Computed properties of Eu2Rh2Al8SiGe3 (I4mm)

Eu2Rh2Al8SiGe3 was built from EuRhAl4Si2 (P4/mmm) by replacing 75% of the Si by Ge in an ordered pattern.

How was it computed?
The geometry is from PBEsol (VASP, 500 eV cutoff) under symmetry constraints. Single-point runs followed with r2SCAN (VASP). Values from the machine-learned potential MACE-MPA-0 follow a separate relaxation.

Computing times, on virtual CPUs of a shared Intel Xeon server
Method | k-points | One run
PBEsol (VASP) | 5×5×5 | 4.7 min on 16 CPUs
r2SCAN (VASP) | 5×5×5 | 27 min on 4 CPUs
MACE-MPA-0 | n/a | under 1 s on 1 CPU
One run is the wall time to compute the 16-atom cell from scratch, at fixed geometry with those k-points, plus any analysis of its bands, orbitals and charges, which differs between methods.

PBEsol: Without U the 4f levels lie too near the Fermi level. r2SCAN: Without U the 4f levels lie too near the Fermi level. The spins were started parallel, and another order may lie lower.

Where are the atoms?
The crystal is tetragonal (I4mm). Its primitive cell in extended XYZ format, in Å:
16
Lattice="-4.1715 4.1715 0 -4.1715 -4.1715 0 4.1715 0 8.2934" pbc="T T T"
Al -4.169 -2.086 2.782
Al -4.174 2.086 2.782
Al -0.027 2.086 5.534
Al 0.027 -2.086 5.534
Al -6.257 0.002 2.782
Al -2.086 -0.002 2.782
Al 2.086 -0.027 5.534
Al -2.086 0.027 5.534
Ge -2.086 -2.086 1.184
Ge -2.086 2.086 1.217
Ge -2.086 -2.086 7.074
Si -2.086 2.086 7.093
Rh 0 0 4.155
Rh -4.171 0 4.155
Eu -4.171 0 8.248
Eu 0 0 8.248

What does the calculation predict?
Property | PBEsol | MACE-MPA-0 | r2SCAN
Formation energy (eV/atom) | −0.623 | −0.579 | n/a
Spin moment per atom (μB) | 0.85 | n/a | 0.86
Volume per atom (Å³) | 18.04 | 18.64 | n/a
Bulk modulus (GPa) | n/a | 77 | n/a

It has no band gap in PBEsol, and the states at the Fermi level are mainly Eu f.

What is known of its stability?
At 0 K, MACE-MPA-0 finds no imaginary vibration in a supercell of 64 atoms.